Pd3HgC (Pm-3m)

This crystal was built from Ni3HgC (Pm-3m; itself made from MgCNi3 by substitution) by replacing Ni by Pd.

Structure relaxed by PBE in our DFT code. Relaxed separately: the machine-learned potential MACE-MPA-0.

Computing times, on virtual CPUs of a shared Intel Xeon (Granite Rapids) server
Method | k-points | One run
PBE (our DFT code) | 9×9×9 | 22 s on 1 CPU
r2SCAN (VASP) | 9×9×9 | not given
MACE-MPA-0 | n/a | under 1 s on 1 CPU
One run is the wall time to compute the 5-atom cell from scratch, at fixed geometry with those k-points, plus any analysis of its bands, orbitals and charges, which differs between methods.

The density of states is a broadened average over interpolated bands, and can be 20% or more from the value at the Fermi level itself. The formation energy's elemental references include diamond-cubic C.

The crystal is cubic, Pm-3m (No. 221), with a = 4.197 Å. Its sites are C 1b (1/2, 1/2, 1/2); Pd 3c (0, 1/2, 1/2); Hg 1a (0, 0, 0).

Property | Method and value
Formation energy (eV/atom) | PBE gives 0.119, MACE-MPA-0 gives 0.204
Volume per atom (Å³) | PBE gives 14.78, MACE-MPA-0 gives 14.54
Bulk modulus (GPa) | PBE gives 165, MACE-MPA-0 gives 134
Density of states at E_F (states/eV per atom) | PBE gives 0.71
Shear modulus (GPa) | PBE gives 24, MACE-MPA-0 gives 33
Highest phonon at Γ (cm⁻¹) | PBE gives 323, MACE-MPA-0 gives 139

It has no band gap in PBE.

At 0 K, PBE finds no imaginary vibration at the zone centre, though MACE-MPA-0 finds it unstable, with imaginary vibration at the zone centre (down to 101i cm⁻¹). In PBE it is unstable against its elements.